Relaxed structures: Cu2AlGaSe4

One point defect at a time was put into Cu2AlGaSe4: Ga-on-Al antisite; Cu-on-Al antisite. The perfect cell has 40 atoms. Its lattice was held, and the atoms relaxed.

A neutral Ga-on-Al antisite in Cu2AlGaSe4 (I-4), 40-atom cell, relaxed in PBE:
{"group": "I-4", "cell": {"a": 12.657, "c": 11.205}, "sites": [["Al", "8g", 0.1005, 0.6999, 0.0003], ["Cu", "2a", 0, 0, 0], ["Cu", "2c", 0, 0.5, 0.25], ["Cu", "8g", 0.0998, 0.2003, 0.7507], ["Cu", "8g", 0.1, 0.7, 0.5006], ["Ga", "2b", 0, 0, 0.5], ["Ga", "2d", 0, 0.5, 0.75], ["Ga", "8g", 0.1003, 0.2, 0.2496], ["Se", "8g", 0.0486, 0.8475, 0.6255], ["Se", "8g", 0.0494, 0.3513, 0.3761], ["Se", "8g", 0.0501, 0.3487, 0.8767], ["Se", "8g", 0.0514, 0.8503, 0.1236], ["Se", "8g", 0.2482, 0.2491, 0.6236]]}

A neutral Cu-on-Al antisite in Cu2AlGaSe4 (I-4), 40-atom cell, relaxed in PBE:
{"group": "I-4", "cell": {"a": 12.657, "c": 11.205}, "sites": [["Al", "8g", 0.1012, 0.2002, 0.7517], ["Cu", "2a", 0, 0, 0], ["Cu", "2c", 0, 0.5, 0.25], ["Cu", "2d", 0, 0.5, 0.75], ["Cu", "8g", 0.0965, 0.7014, 0.4987], ["Cu", "8g", 0.0987, 0.2027, 0.2537], ["Ga", "2b", 0, 0, 0.5], ["Ga", "8g", 0.1029, 0.696, 0.0018], ["Se", "8g", 0.0471, 0.3508, 0.3728], ["Se", "8g", 0.0493, 0.8504, 0.1254], ["Se", "8g", 0.0503, 0.8487, 0.6273], ["Se", "8g", 0.0515, 0.3508, 0.875], ["Se", "8g", 0.2475, 0.748, 0.3726]]}
